Relaxed structures: Ge3N4

In Ge3N4, every Ge atom was replaced by Si or Zr. Each began in the structure of Ge3N4, and the atoms and the lattice relaxed within its symmetry.

Si3N4 (Fd-3m), relaxed in LDA (GPAW):
{"group": "Fd-3m", "origin": 2, "cell": {"a": 7.713}, "sites": [["N", "32e", 0.0075, 0.0075, 0.2425], ["Si", "8b", 0.125, 0.125, 0.625], ["Si", "16c", 0, 0, 0]]}

Si3N4 (Fd-3m), held on the lattice of Ge3N4, relaxed in LDA (GPAW):
{"group": "Fd-3m", "origin": 2, "cell": {"a": 8.184}, "sites": [["N", "32e", 0.0088, 0.0088, 0.2412], ["Si", "8b", 0.125, 0.125, 0.625], ["Si", "16c", 0, 0, 0]]}
